Relaxed structures: MnBiS2

In MnBiS2, a fraction x of the Mn atoms was replaced by Co. Every composition used one cell of 12 atoms with 3 of these sites, and the atoms and the lattice relaxed.

MnBiS2 (C2/m), spin-polarized, relaxed in PBEsol:
{"group": "C2/m", "cell": {"a": 5.8, "b": 3.349, "c": 8.36, "beta": 103.4}, "sites": [["Bi", "2a", 0, 0, 0], ["Mn", "2d", 0, 0.5, 0.5], ["S", "4i", 0.1156, 0, 0.3468]]}

MnBiS2 (C2/m), spin-polarized, relaxed in HSE06 (doubtful):
{"group": "C2/m", "cell": {"a": 6.17, "b": 3.563, "c": 8.459, "beta": 104.01}, "sites": [["Bi", "2a", 0, 0, 0], ["Mn", "2d", 0, 0.5, 0.5], ["S", "4i", 0.1117, 0, 0.3361]]}

Mn2CoBi3S6 (C2/m), spin-polarized, relaxed in r2SCAN (doubtful):
{"group": "C2/m", "cell": {"a": 6.043, "b": 10.512, "c": 8.385, "beta": 104.52}, "sites": [["Bi", "2a", 0, 0, 0], ["Bi", "4g", 0, 0.3397, 0], ["Co", "2d", 0, 0.5, 0.5], ["Mn", "4h", 0, 0.1662, 0.5], ["S", "4i", 0.1308, 0, 0.3442], ["S", "8j", 0.1041, 0.3428, 0.3448]]}

Mn2CoBi3S6 (C2/m), spin-polarized, relaxed in HISS (doubtful):
{"group": "C2/m", "cell": {"a": 6.021, "b": 10.763, "c": 8.357, "beta": 106.15}, "sites": [["Bi", "2a", 0, 0, 0], ["Bi", "4g", 0, 0.3481, 0], ["Co", "2d", 0, 0.5, 0.5], ["Mn", "4h", 0, 0.1643, 0.5], ["S", "4i", 0.13, 0, 0.3394], ["S", "8j", 0.0995, 0.3473, 0.3435]]}

Mn2CoBi3S6 (C2/m), spin-polarized, relaxed in HSE06 (doubtful):
{"group": "C2/m", "cell": {"a": 6.016, "b": 10.727, "c": 8.394, "beta": 106.21}, "sites": [["Bi", "2a", 0, 0, 0], ["Bi", "4g", 0, 0.3469, 0], ["Co", "2d", 0, 0.5, 0.5], ["Mn", "4h", 0, 0.1643, 0.5], ["S", "4i", 0.1281, 0, 0.3405], ["S", "8j", 0.0992, 0.3463, 0.3444]]}

MnCo2Bi3S6 (C2/m), spin-polarized, relaxed in r2SCAN (doubtful):
{"group": "C2/m", "cell": {"a": 5.963, "b": 10.342, "c": 8.276, "beta": 104.46}, "sites": [["Bi", "2b", 0, 0.5, 0], ["Bi", "4g", 0, 0.1714, 0], ["Co", "4h", 0, 0.3332, 0.5], ["Mn", "2c", 0, 0, 0.5], ["S", "4i", 0.0977, 0.5, 0.3503], ["S", "8j", 0.1233, 0.1752, 0.3507]]}

MnCo2Bi3S6 (C2/m), spin-polarized, relaxed in HISS (doubtful):
{"group": "C2/m", "cell": {"a": 5.994, "b": 10.295, "c": 8.179, "beta": 103.63}, "sites": [["Bi", "2b", 0, 0.5, 0], ["Bi", "4g", 0, 0.1708, 0], ["Co", "4h", 0, 0.3333, 0.5], ["Mn", "2c", 0, 0, 0.5], ["S", "4i", 0.0867, 0.5, 0.3452], ["S", "8j", 0.1278, 0.1755, 0.3502]]}

MnCo2Bi3S6 (C2/m), spin-polarized, relaxed in HSE06 (doubtful):
{"group": "C2/m", "cell": {"a": 6.001, "b": 10.303, "c": 8.202, "beta": 103.47}, "sites": [["Bi", "2b", 0, 0.5, 0], ["Bi", "4g", 0, 0.1705, 0], ["Co", "4h", 0, 0.3332, 0.5], ["Mn", "2c", 0, 0, 0.5], ["S", "4i", 0.0889, 0.5, 0.346], ["S", "8j", 0.1283, 0.1749, 0.351]]}

CoBiS2 (C2/m), relaxed in PBEsol:
{"group": "C2/m", "cell": {"a": 5.838, "b": 3.371, "c": 8.058, "beta": 104.03}, "sites": [["Bi", "2a", 0, 0, 0], ["Co", "2d", 0, 0.5, 0.5], ["S", "4i", 0.1199, 0, 0.3602]]}

CoBiS2 (C2/m), relaxed in r2SCAN:
{"group": "C2/m", "cell": {"a": 5.889, "b": 3.401, "c": 8.154, "beta": 103.92}, "sites": [["Bi", "2a", 0, 0, 0], ["Co", "2d", 0, 0.5, 0.5], ["S", "4i", 0.1191, 0, 0.3571]]}

CoBiS2 (C2/m), relaxed in HISS:
{"group": "C2/m", "cell": {"a": 5.86, "b": 3.383, "c": 8.113, "beta": 103.91}, "sites": [["Bi", "2a", 0, 0, 0], ["Co", "2d", 0, 0.5, 0.5], ["S", "4i", 0.1185, 0, 0.3554]]}

CoBiS2 (C2/m), relaxed in HSE06:
{"group": "C2/m", "cell": {"a": 5.877, "b": 3.393, "c": 8.133, "beta": 103.91}, "sites": [["Bi", "2a", 0, 0, 0], ["Co", "2d", 0, 0.5, 0.5], ["S", "4i", 0.1188, 0, 0.3561]]}
